Relaxed structures: MnAlGe

Films of MnAlGe with (100) faces were cut to different thicknesses. Each has the bulk's composition, and bare surfaces. Indices refer to the conventional cell of the ordered crystal (Pnma). The in-plane lattice was held at the bulk's, and all atoms relaxed.

MnAlGe (Pnma), relaxed in r2SCAN (VASP):
{"group": "Pnma", "cell": {"a": 6.182, "b": 3.109, "c": 7.998}, "sites": [["Al", "4c", 0.122, 0.25, 0.4095], ["Ge", "4c", 0.1353, 0.25, 0.0942], ["Mn", "4c", 0.1228, 0.25, 0.7558]]}

MnAlGe (Pnma), relaxed in PBEsol (GPAW):
{"group": "Pnma", "cell": {"a": 6.188, "b": 3.108, "c": 8.021}, "sites": [["Al", "4c", 0.1235, 0.25, 0.4107], ["Ge", "4c", 0.1323, 0.25, 0.0948], ["Mn", "4c", 0.1231, 0.25, 0.7545]]}

The (100) surface of MnAlGe (Pnma), 6.2 Å film, relaxed in r2SCAN (VASP) (doubtful):
12
Lattice="3.1081 0 0 0 7.9982 0 0 0 17.665" pbc="T T F"
Al 0.777 0.581 6.459
Ge 0.777 3.392 6.666
Mn 0.777 5.965 6.709
Mn 2.331 1.931 7.93
Ge 2.331 7.266 7.988
Al 2.331 4.801 8.162
Al 0.777 3.197 9.503
Ge 0.777 0.733 9.677
Mn 0.777 6.067 9.735
Mn 2.331 2.034 10.956
Ge 2.331 4.606 10.999
Al 2.331 7.417 11.206

The (100) surface of MnAlGe (Pnma), 6.2 Å film, relaxed in PBEsol (GPAW) (doubtful):
12
Lattice="3.1079 0 0 0 8.021 0 0 0 17.665" pbc="T T F"
Al 0.777 0.568 6.424
Ge 0.777 3.418 6.628
Mn 0.777 5.999 6.73
Mn 2.331 1.943 7.935
Ge 2.331 7.301 8.002
Al 2.331 4.803 8.171
Al 0.777 3.218 9.494
Ge 0.777 0.72 9.663
Mn 0.777 6.078 9.73
Mn 2.331 2.022 10.935
Ge 2.331 4.603 11.037
Al 2.331 7.453 11.241

The (100) surface of MnAlGe (Pnma), 9.3 Å film, spin-polarized, relaxed in r2SCAN (VASP):
18
Lattice="3.1081 0 0 0 7.9982 0 0 0 20.7592" pbc="T T F"
Al 0.777 0.633 5.801
Ge 0.777 3.221 6.027
Mn 0.777 5.915 5.981
Ge 2.331 7.304 7.638
Mn 2.331 1.955 7.825
Al 2.331 4.65 7.77
Mn 0.777 6.091 9.414
Al 0.777 3.357 9.519
Ge 0.777 0.786 9.614
Ge 2.331 4.785 11.145
Al 2.331 7.357 11.24
Mn 2.331 2.092 11.345
Mn 0.777 5.954 12.934
Al 0.777 0.651 12.989
Ge 0.777 3.305 13.122
Ge 2.331 7.22 14.732
Mn 2.331 1.916 14.778
Al 2.331 4.632 14.959

The (100) surface of MnAlGe (Pnma), 9.3 Å film, spin-polarized, relaxed in PBEsol (GPAW) (doubtful):
18
Lattice="3.1079 0 0 0 8.021 0 0 0 20.7592" pbc="T T F"
Al 0.777 0.665 6.396
Ge 0.777 3.275 6.543
Mn 0.777 5.987 6.491
Ge 2.331 7.304 8.012
Mn 2.331 1.938 8.052
Al 2.331 4.728 8.076
Al 0.777 3.28 9.569
Mn 0.777 6.077 9.59
Ge 0.777 0.757 9.666
Ge 2.331 4.767 11.093
Mn 2.331 2.066 11.169
Al 2.331 7.29 11.19
Al 0.777 0.717 12.683
Ge 0.777 3.293 12.747
Mn 0.777 5.948 12.707
Ge 2.331 7.286 14.216
Mn 2.331 1.976 14.268
Al 2.331 4.676 14.363

The (100) surface of MnAlGe (Pnma), 12.4 Å film, spin-polarized, relaxed in r2SCAN (VASP):
24
Lattice="3.1081 0 0 0 7.9982 0 0 0 23.8535" pbc="T T F"
Al 0.777 0.616 5.742
Mn 0.777 5.908 5.884
Ge 0.777 3.203 5.95
Ge 2.331 7.278 7.562
Mn 2.331 1.919 7.729
Al 2.331 4.632 7.66
Mn 0.777 6.045 9.324
Al 0.777 3.336 9.401
Ge 0.777 0.77 9.495
Ge 2.331 4.777 11.036
Mn 2.331 2.055 11.112
Al 2.331 7.322 11.088
Mn 0.777 5.943 12.741
Al 0.777 0.676 12.765
Ge 0.777 3.221 12.817
Ge 2.331 7.228 14.358
Mn 2.331 1.954 14.53
Al 2.331 4.662 14.452
Mn 0.777 6.079 16.124
Al 0.777 3.366 16.193
Ge 0.777 0.72 16.291
Ge 2.331 4.795 17.903
Mn 2.331 2.09 17.969
Al 2.331 7.382 18.112

The (100) surface of MnAlGe (Pnma), 12.4 Å film, spin-polarized, relaxed in PBEsol (GPAW) (doubtful):
24
Lattice="3.1079 0 0 0 8.021 0 0 0 23.8535" pbc="T T F"
Al 0.777 0.658 6.401
Ge 0.777 3.272 6.535
Mn 0.777 5.979 6.494
Mn 2.331 1.938 8.048
Ge 2.331 7.293 8.014
Al 2.331 4.715 8.077
Al 0.777 3.274 9.576
Mn 0.777 6.063 9.595
Ge 0.777 0.759 9.656
Ge 2.331 4.759 11.098
Mn 2.331 2.051 11.17
Al 2.331 7.301 11.168
Al 0.777 0.72 12.685
Mn 0.777 5.97 12.683
Ge 0.777 3.262 12.755
Ge 2.331 7.262 14.198
Mn 2.331 1.958 14.259
Al 2.331 4.747 14.277
Ge 0.777 0.728 15.839
Al 0.777 3.306 15.776
Mn 0.777 6.083 15.805
Ge 2.331 4.749 17.319
Mn 2.331 2.042 17.36
Al 2.331 7.363 17.452
